Relaxed structures: TaSi2

One point defect at a time was put into TaSi2: Si vacancy; Ta vacancy; O interstitial. The perfect cell has 27 atoms. Its lattice was held, and the atoms relaxed.

A neutral O interstitial in TaSi2 (P3212), 27-atom cell, relaxed in r2SCAN:
28
Lattice="4.7797 0 6.555 -2.3898 4.1393 6.555 -2.3898 -4.1393 6.555" pbc="T T T"
Si -0.044 -1.325 3.281
Si -0.154 1.296 3.359
Ta -1.238 -2.04 5.466
Si 1.077 -0.622 5.462
Si -1.229 0.709 5.462
Si -1.391 -3.454 7.631
Ta 1.323 -1.978 7.555
Si 3.62 -0.631 7.647
Si -1.2 -0.515 7.566
Si 1.126 0.701 7.644
Ta -1.186 2.16 7.655
O -0.238 -2.622 8.74
Si -0.094 -1.208 9.849
Ta 2.316 -0.053 9.825
Ta -2.409 0.006 9.813
Si -0.034 1.32 9.833
Ta -0.015 3.983 9.925
Si 1.212 -3.43 12.015
Ta -1.242 -2.047 12.014
Si 1.112 -0.652 12.035
Si -3.659 -0.637 12
Si -1.203 0.665 12.019
Ta 1.134 2.105 12.017
Ta 1.18 -2.056 14.222
Si -1.116 -0.664 14.193
Si 1.143 0.663 14.188
Si -0.003 -1.321 16.402
Si 0.017 1.298 16.397

A neutral O interstitial in TaSi2 (P3212), 27-atom cell, relaxed in PBEsol:
28
Lattice="4.7626 0 6.5516 -2.3813 4.1245 6.5516 -2.3813 -4.1245 6.5516" pbc="T T T"
Si -0.044 -1.329 3.277
Si -0.139 1.297 3.352
Ta -1.233 -2.034 5.461
Si 1.077 -0.622 5.46
Si -1.226 0.708 5.46
Si -1.386 -3.454 7.607
Ta 1.312 -1.975 7.554
Si 3.599 -0.634 7.645
Si -1.193 -0.528 7.567
Si 1.129 0.703 7.642
Ta -1.182 2.148 7.649
O -0.246 -2.608 8.735
Ta 2.311 -0.05 9.822
Ta -2.4 0.005 9.806
Si -0.033 1.325 9.826
Si -0.083 -1.198 9.864
Ta -0.015 3.976 9.917
Si 1.2 -3.415 12.012
Ta -1.236 -2.04 12.01
Si -3.641 -0.644 11.986
Si 1.118 -0.65 12.037
Si -1.205 0.669 12.01
Ta 1.131 2.097 12.011
Ta 1.177 -2.049 14.216
Si -1.124 -0.655 14.184
Si 1.143 0.668 14.184
Si -0.007 -1.324 16.39
Si 0.005 1.301 16.39
